Relaxed structures: TaSiCSn

Biaxial strain was applied to TaSiCSn in the (001) plane. Positive strain is tensile. Indices refer to the conventional cell of the ordered crystal (Pmm2). The atoms and the rest of the lattice relaxed, so that the only stress is the imposed one.

TaSiCSn (Pmm2), -0.8% biaxial strain in the (001) plane, relaxed in PBEsol (GPAW):
{"group": "Pmm2", "cell": {"a": 2.944, "b": 3.022, "c": 7.34}, "sites": [["C", "1c", 0.5, 0, 0.2227], ["Si", "1a", 0, 0, 0.0729], ["Sn", "1d", 0.5, 0.5, 0.4333], ["Ta", "1b", 0, 0.5, 0.7711]]}

TaSiCSn (Pmm2), -1.6% biaxial strain in the (001) plane, relaxed in PBEsol (GPAW):
{"group": "Pmm2", "cell": {"a": 2.92, "b": 2.997, "c": 7.368}, "sites": [["C", "1c", 0.5, 0, 0.2227], ["Si", "1a", 0, 0, 0.0723], ["Sn", "1d", 0.5, 0.5, 0.4338], ["Ta", "1b", 0, 0.5, 0.7711]]}

TaSiCSn (Pmm2), -2.4% biaxial strain in the (001) plane, relaxed in PBEsol (GPAW):
{"group": "Pmm2", "cell": {"a": 2.897, "b": 2.973, "c": 7.394}, "sites": [["C", "1c", 0.5, 0, 0.2227], ["Si", "1a", 0, 0, 0.0718], ["Sn", "1d", 0.5, 0.5, 0.4343], ["Ta", "1b", 0, 0.5, 0.7711]]}

TaSiCSn (Pmm2), -2.4% biaxial strain in the (001) plane, other dimensions held, relaxed in PBEsol (GPAW):
{"group": "Pmm2", "cell": {"a": 2.897, "b": 2.973, "c": 7.309}, "sites": [["C", "1c", 0.5, 0, 0.223], ["Si", "1a", 0, 0, 0.0716], ["Sn", "1d", 0.5, 0.5, 0.4346], ["Ta", "1b", 0, 0.5, 0.7709]]}
